Relaxed structures: Ta2O5

A uniaxial stress strained Ta2O5 along [100]. Positive strain is tensile. The atoms and the rest of the lattice relaxed, so that the only stress is the imposed one.

Ta2O5 (Pmm2), -0.5% uniaxial strain along [100], relaxed in PBE (VASP):
{"group": "Pmm2", "cell": {"a": 3.847, "b": 7.412, "c": 6.24}, "sites": [["O", "1a", 0, 0, 0.1174], ["O", "1b", 0, 0.5, 0.8667], ["O", "1c", 0.5, 0, 0.4323], ["O", "1d", 0.5, 0.5, 0.5629], ["O", "2g", 0, 0.1736, 0.7026], ["O", "2g", 0, 0.3018, 0.3283], ["O", "2h", 0.5, 0.27, 0.0212], ["Ta", "1a", 0, 0, 0.4648], ["Ta", "1b", 0, 0.5, 0.5284], ["Ta", "2g", 0, 0.2513, 0.9987]]}

Ta2O5 (Pmm2), -1% uniaxial strain along [100], relaxed in PBE (VASP):
{"group": "Pmm2", "cell": {"a": 3.827, "b": 7.408, "c": 6.249}, "sites": [["O", "1a", 0, 0, 0.1156], ["O", "1b", 0, 0.5, 0.8648], ["O", "1c", 0.5, 0, 0.4294], ["O", "1d", 0.5, 0.5, 0.5638], ["O", "2g", 0, 0.1725, 0.7034], ["O", "2g", 0, 0.3003, 0.3294], ["O", "2h", 0.5, 0.2733, 0.0241], ["Ta", "1a", 0, 0, 0.464], ["Ta", "1b", 0, 0.5, 0.527], ["Ta", "2g", 0, 0.2515, 0.9978]]}

Ta2O5 (Pmm2), -1.5% uniaxial strain along [100], relaxed in PBE (VASP):
{"group": "Pmm2", "cell": {"a": 3.808, "b": 7.404, "c": 6.259}, "sites": [["O", "1a", 0, 0, 0.1138], ["O", "1b", 0, 0.5, 0.863], ["O", "1c", 0.5, 0, 0.4264], ["O", "1d", 0.5, 0.5, 0.5651], ["O", "2g", 0, 0.1716, 0.7041], ["O", "2g", 0, 0.299, 0.3304], ["O", "2h", 0.5, 0.2765, 0.0268], ["Ta", "1a", 0, 0, 0.4636], ["Ta", "1b", 0, 0.5, 0.5257], ["Ta", "2g", 0, 0.2516, 0.997]]}

Ta2O5 (Pmm2), -1.5% uniaxial strain along [100], other dimensions held, relaxed in PBE (VASP):
{"group": "Pmm2", "cell": {"a": 3.808, "b": 7.416, "c": 6.231}, "sites": [["O", "1a", 0, 0, 0.1137], ["O", "1b", 0, 0.5, 0.8636], ["O", "1c", 0.5, 0, 0.4263], ["O", "1d", 0.5, 0.5, 0.5647], ["O", "2g", 0, 0.1717, 0.7037], ["O", "2g", 0, 0.2992, 0.3304], ["O", "2h", 0.5, 0.2765, 0.0264], ["Ta", "1a", 0, 0, 0.4634], ["Ta", "1b", 0, 0.5, 0.5262], ["Ta", "2g", 0, 0.2517, 0.9976]]}
